Relaxed structures from a DFT study of Ti on Si's site in Si (Fd-3m)

They can include metastable forms and reference structures, such as a clean host or a free molecule. Learned potentials proposed many of the starting structures, and made any amorphous part.

A periodic cell (Si53Ti, charge +1, net moment 1 μB), relaxed in DD-RSH-CAM:
54
Lattice="8.1665 -8.1665 0 8.1665 0 8.1665 0 -8.1665 8.1665" pbc="T T T"
Ti 8.566 -7.759 1.286
Si 4.755 -3.41 2.081
Si 7.279 -5.821 2.178
Si 2.342 -0.882 2.17
Si 8.851 -10.242 3.398
Si 6.085 -7.477 3.402
Si 3.378 -4.787 3.413
Si 7.514 -8.816 4.727
Si 10.199 -6.137 4.744
Si 4.701 -6.136 4.818
Si 2.029 -3.462 4.817
Si 7.466 -3.379 4.795
Si 4.79 -0.699 4.796
Si 6.139 -10.192 6.069
Si 11.563 -10.224 6.124
Si 8.853 -7.48 6.125
Si 6.107 -4.77 6.124
Si 8.837 -13.018 6.198
Si 3.312 -7.492 6.199
Si 7.507 -11.532 7.44
Si 4.799 -8.825 7.44
Si 12.901 -6.143 7.448
Si 10.193 -3.436 7.447
Si 7.528 -0.645 7.441
Si 10.21 -8.851 7.471
Si 7.481 -6.123 7.471
Si 4.719 -3.446 7.49
Si 1.828 -6.334 7.678
Si 6.057 -12.857 8.733
Si 3.475 -10.276 8.732
Si 11.493 -13.005 8.808
Si 8.847 -10.199 8.844
Si 14.294 -10.206 8.777
Si 6.133 -7.486 8.844
Si 11.559 -7.484 8.839
Si 8.848 -4.773 8.839
Si 10.228 -11.557 10.173
Si 12.94 -8.85 10.161
Si 7.493 -8.839 10.198
Si 4.774 -6.106 10.173
Si 10.197 -6.135 10.199
Si 7.481 -3.393 10.161
Si 14.299 -12.917 11.548
Si 11.584 -10.198 11.548
Si 11.645 -15.622 11.603
Si 8.884 -12.857 11.603
Si 6.138 -10.195 11.564
Si 8.844 -7.488 11.576
Si 12.935 -11.564 12.897
Si 10.218 -8.85 12.912
Si 7.48 -6.116 12.913
Si 14.301 -15.645 14.284
Si 11.57 -12.934 14.252
Si 8.86 -10.203 14.281

A periodic cell (Si53Ti), relaxed in DD-RSH-CAM:
54
Lattice="8.1665 -8.1665 0 8.1665 0 8.1665 0 -8.1665 8.1665" pbc="T T T"
Si 4.765 -3.402 2.033
Si 7.38 -5.983 2.144
Si 2.182 -0.791 2.145
Si 8.839 -10.232 3.424
Si 6.099 -7.49 3.422
Si 3.401 -4.766 3.406
Si 7.492 -8.837 4.757
Si 4.746 -6.134 4.774
Si 10.21 -6.123 4.764
Si 2.032 -3.421 4.774
Si 7.495 -3.389 4.771
Si 4.779 -0.672 4.769
Si 8.845 -12.942 6.127
Si 6.126 -10.204 6.113
Si 11.57 -10.21 6.118
Si 3.388 -7.482 6.128
Si 8.851 -7.484 6.129
Si 6.12 -4.761 6.12
Si 7.475 -0.695 7.401
Si 7.497 -11.558 7.463
Si 4.771 -8.833 7.464
Si 10.215 -8.85 7.476
Si 2.008 -6.152 7.462
Si 7.484 -6.119 7.473
Si 12.928 -6.13 7.47
Si 4.754 -3.41 7.478
Si 10.205 -3.408 7.469
Si 6.105 -12.902 8.811
Si 11.551 -12.948 8.804
Si 3.431 -10.229 8.811
Si 8.85 -10.207 8.844
Si 14.293 -10.207 8.802
Si 6.126 -7.481 8.844
Si 11.57 -7.484 8.843
Si 8.846 -4.763 8.843
Ti 8.795 -15.707 9.046
Si 10.224 -11.572 10.18
Si 7.488 -8.844 10.196
Si 12.945 -8.849 10.178
Si 4.758 -6.112 10.18
Si 10.21 -6.122 10.197
Si 7.484 -3.389 10.18
Si 14.296 -12.927 11.548
Si 11.575 -10.202 11.549
Si 11.608 -15.629 11.597
Si 8.874 -12.891 11.596
Si 6.131 -10.204 11.569
Si 8.848 -7.484 11.563
Si 12.936 -11.564 12.904
Si 10.217 -8.844 12.91
Si 7.487 -6.116 12.91
Si 14.292 -15.641 14.276
Si 11.578 -12.923 14.283
Si 8.862 -10.209 14.275

A periodic cell (Si53Ti, charge -1, net moment 1 μB), relaxed in DD-RSH-CAM:
54
Lattice="8.1665 -8.1665 0 8.1665 0 8.1665 0 -8.1665 8.1665" pbc="T T T"
Si 7.531 -6.2 1.955
Si 4.724 -3.443 2.04
Si 1.971 -0.633 1.964
Si 8.893 -10.211 3.421
Si 6.122 -7.439 3.418
Si 3.369 -4.796 3.434
Si 7.48 -8.852 4.735
Si 10.211 -6.128 4.734
Si 4.677 -6.175 4.824
Si 1.992 -3.489 4.825
Si 7.43 -3.372 4.836
Si 4.803 -0.744 4.838
Si 6.115 -10.213 6.108
Si 8.836 -7.495 6.11
Si 8.811 -13.084 6.197
Si 11.554 -10.272 6.154
Si 3.244 -7.518 6.194
Si 6.062 -4.782 6.152
Si 12.94 -6.136 7.44
Si 10.197 -3.392 7.442
Si 7.46 -11.613 7.452
Si 4.714 -8.87 7.453
Si 10.206 -8.86 7.472
Si 7.471 -6.128 7.475
Si 7.769 -0.395 7.501
Si 1.49 -6.671 7.623
Si 4.837 -3.333 7.559
Si 11.492 -13.001 8.611
Si 8.819 -10.238 8.817
Si 14.473 -10.025 8.755
Si 6.088 -7.512 8.819
Si 11.576 -7.485 8.825
Si 8.847 -4.756 8.826
Si 6.118 -12.958 8.86
Si 3.374 -10.214 8.863
Ti 10.067 -14.439 10.1
Si 10.216 -11.591 10.147
Si 7.462 -8.868 10.181
Si 12.993 -8.819 10.156
Si 4.738 -6.117 10.155
Si 10.197 -6.135 10.182
Si 7.513 -3.337 10.155
Si 14.286 -12.902 11.481
Si 11.594 -10.213 11.479
Si 8.83 -7.503 11.543
Si 11.659 -15.749 11.602
Si 8.753 -12.847 11.59
Si 6.102 -10.237 11.553
Si 12.935 -11.562 12.866
Si 10.218 -8.889 12.857
Si 7.445 -6.112 12.855
Si 14.342 -15.667 14.284
Si 11.579 -12.918 14.255
Si 8.831 -10.158 14.288

A periodic cell (Si53Ti, charge +2), relaxed in DD-RSH-CAM:
54
Lattice="8.1665 -8.1665 0 8.1665 0 8.1665 0 -8.1665 8.1665" pbc="T T T"
Ti 8.788 -7.543 1.391
Si 4.764 -3.402 2.092
Si 7.159 -5.773 2.154
Si 2.393 -1.005 2.151
Si 8.845 -10.255 3.373
Si 6.072 -7.482 3.377
Si 3.373 -4.791 3.392
Si 7.521 -8.808 4.695
Si 10.184 -6.152 4.697
Si 4.709 -6.115 4.812
Si 2.051 -3.453 4.81
Si 7.471 -3.358 4.8
Si 4.812 -0.694 4.802
Si 6.143 -10.187 6.03
Si 11.575 -10.213 6.112
Si 8.852 -7.48 6.097
Si 6.118 -4.758 6.112
Si 8.838 -12.995 6.179
Si 3.333 -7.491 6.183
Si 7.513 -11.504 7.415
Si 4.825 -8.818 7.417
Si 12.878 -6.144 7.419
Si 10.191 -3.46 7.417
Si 10.211 -8.842 7.45
Si 7.49 -6.122 7.45
Si 4.755 -3.41 7.479
Si 1.896 -6.264 7.642
Si 7.591 -0.582 7.585
Si 6.025 -12.82 8.663
Si 3.512 -10.31 8.663
Si 11.538 -12.96 8.808
Si 8.852 -10.187 8.825
Si 14.309 -10.192 8.807
Si 6.146 -7.48 8.825
Si 11.555 -7.484 8.824
Si 8.848 -4.778 8.824
Si 10.23 -11.539 10.158
Si 12.917 -8.852 10.159
Si 7.505 -8.828 10.182
Si 4.792 -6.104 10.158
Si 10.193 -6.14 10.184
Si 7.48 -3.417 10.159
Si 11.631 -15.635 11.54
Si 8.87 -12.873 11.538
Si 14.305 -12.932 11.553
Si 6.156 -10.178 11.552
Si 11.569 -10.193 11.554
Si 8.848 -7.485 11.571
Si 12.934 -11.566 12.876
Si 10.211 -8.842 12.918
Si 7.49 -6.123 12.918
Si 11.559 -12.944 14.202
Si 14.345 -15.641 14.326
Si 8.863 -10.16 14.323

A periodic cell (Si53Ti, charge -2, net moment 2 μB), relaxed in DD-RSH-CAM:
54
Lattice="8.1665 -8.1665 0 8.1665 0 8.1665 0 -8.1665 8.1665" pbc="T T T"
Si 7.538 -6.209 1.948
Si 4.726 -3.439 2.03
Si 1.967 -0.633 1.953
Si 8.9 -10.205 3.415
Si 6.127 -7.432 3.416
Si 3.376 -4.79 3.434
Si 7.475 -8.858 4.733
Si 4.691 -6.17 4.822
Si 10.175 -6.152 4.753
Si 1.997 -3.471 4.821
Si 7.453 -3.355 4.817
Si 4.808 -0.699 4.82
Si 6.108 -10.224 6.102
Si 11.571 -10.25 6.139
Si 8.824 -7.512 6.129
Si 6.078 -4.763 6.141
Si 8.825 -13.066 6.188
Si 3.259 -7.508 6.188
Si 4.71 -8.879 7.449
Si 12.942 -6.135 7.441
Si 10.199 -3.396 7.437
Si 7.455 -11.618 7.451
Si 10.204 -8.871 7.481
Si 7.462 -6.131 7.478
Si 4.836 -3.329 7.55
Si 7.792 -0.378 7.542
Si 1.528 -6.63 7.616
Si 11.515 -12.986 8.612
Si 8.818 -10.253 8.823
Si 14.473 -10.028 8.752
Si 6.081 -7.519 8.819
Si 11.577 -7.488 8.83
Si 8.843 -4.757 8.828
Si 6.119 -12.965 8.869
Si 3.365 -10.218 8.866
Ti 10.078 -14.417 10.083
Si 10.211 -11.612 10.135
Si 4.727 -6.121 10.131
Si 7.462 -8.872 10.177
Si 12.993 -8.827 10.165
Si 10.196 -6.134 10.189
Si 7.505 -3.34 10.166
Si 14.275 -12.92 11.48
Si 11.578 -10.223 11.478
Si 8.827 -7.506 11.55
Si 11.614 -15.759 11.595
Si 8.744 -12.883 11.605
Si 6.094 -10.228 11.554
Si 12.921 -11.577 12.865
Si 10.221 -8.888 12.868
Si 7.447 -6.11 12.868
Si 11.562 -12.941 14.25
Si 14.359 -15.673 14.308
Si 8.825 -10.147 14.306

A periodic cell (Si53Ti, charge -4, net moment 2 μB), relaxed in DD-RSH-CAM:
54
Lattice="8.1665 -8.1665 0 8.1665 0 8.1665 0 -8.1665 8.1665" pbc="T T T"
Ti 7.591 -8.748 1.944
Si 7.586 -6.205 1.95
Si 4.78 -3.386 2.015
Si 1.969 -0.591 1.954
Si 8.981 -10.266 3.444
Si 3.409 -4.747 3.403
Si 6.078 -7.337 3.453
Si 7.525 -8.796 4.699
Si 10.221 -6.108 4.732
Si 4.692 -6.115 4.827
Si 2.043 -3.468 4.83
Si 7.521 -3.359 4.793
Si 4.808 -0.645 4.79
Si 6.162 -10.172 6.072
Si 11.602 -10.213 6.139
Si 8.862 -7.469 6.114
Si 6.115 -4.731 6.139
Si 8.883 -13.032 6.187
Si 3.3 -7.449 6.184
Si 7.496 -11.578 7.433
Si 4.752 -8.838 7.433
Si 12.981 -6.098 7.441
Si 10.236 -3.359 7.435
Si 10.238 -8.825 7.473
Si 7.506 -6.096 7.47
Si 4.728 -3.438 7.547
Si 1.707 -6.461 7.649
Si 14.384 -10.118 8.598
Si 11.42 -13.077 8.736
Si 8.857 -10.21 8.827
Si 6.119 -7.476 8.824
Si 11.619 -7.447 8.835
Si 8.88 -4.715 8.83
Si 6.17 -12.941 8.871
Si 3.391 -10.171 8.867
Si 13.005 -8.8 10.131
Si 7.522 -3.339 10.123
Si 10.218 -11.61 10.168
Si 7.501 -8.829 10.19
Si 4.719 -6.119 10.168
Si 10.23 -6.101 10.169
Si 14.31 -12.887 11.482
Si 11.616 -10.184 11.48
Si 11.557 -15.693 11.565
Si 8.804 -12.938 11.563
Si 6.14 -10.195 11.583
Si 8.871 -7.462 11.566
Si 12.962 -11.538 12.861
Si 10.252 -8.857 12.883
Si 7.477 -6.081 12.882
Si 14.396 -15.655 14.329
Si 11.599 -12.905 14.261
Si 8.844 -10.105 14.332
Si 7.876 -8.454 15.744

A periodic cell (Si53Ti, charge -3, net moment 1 μB), relaxed in DD-RSH-CAM:
54
Lattice="8.1665 -8.1665 0 8.1665 0 8.1665 0 -8.1665 8.1665" pbc="T T T"
Si 7.584 -6.231 1.939
Si 1.947 -0.59 1.939
Si 4.737 -3.43 2.011
Si 8.909 -10.199 3.394
Si 6.139 -7.427 3.401
Si 3.381 -4.782 3.417
Si 7.476 -8.864 4.721
Si 10.165 -6.157 4.723
Si 4.699 -6.167 4.801
Si 2.003 -3.459 4.802
Si 7.459 -3.343 4.807
Si 4.814 -0.688 4.816
Si 6.106 -10.228 6.095
Si 11.574 -10.246 6.134
Si 8.826 -7.513 6.112
Si 6.086 -4.765 6.128
Si 8.841 -13.052 6.181
Si 3.272 -7.495 6.183
Si 7.464 -11.613 7.439
Si 4.716 -8.873 7.438
Si 12.948 -6.124 7.434
Si 10.208 -3.395 7.43
Si 10.198 -8.869 7.47
Si 7.468 -6.137 7.466
Si 4.818 -3.357 7.539
Si 1.559 -6.6 7.611
Si 7.806 -0.369 7.559
Si 11.497 -12.999 8.62
Si 14.457 -10.04 8.729
Si 8.816 -10.249 8.823
Si 6.087 -7.521 8.815
Si 11.585 -7.492 8.819
Si 8.843 -4.754 8.822
Si 6.143 -12.968 8.87
Si 3.361 -10.2 8.866
Ti 10.114 -14.385 10.091
Si 10.189 -11.599 10.12
Si 4.742 -6.147 10.115
Si 7.463 -8.869 10.167
Si 12.996 -8.834 10.163
Si 10.2 -6.138 10.177
Si 7.497 -3.337 10.157
Si 14.273 -12.928 11.47
Si 11.571 -10.228 11.471
Si 8.827 -7.503 11.549
Si 11.633 -15.763 11.584
Si 8.746 -12.867 11.602
Si 6.095 -10.219 11.551
Si 12.92 -11.582 12.851
Si 10.225 -8.88 12.867
Si 7.452 -6.104 12.87
Si 11.555 -12.949 14.231
Si 14.371 -15.67 14.315
Si 8.831 -10.138 14.31
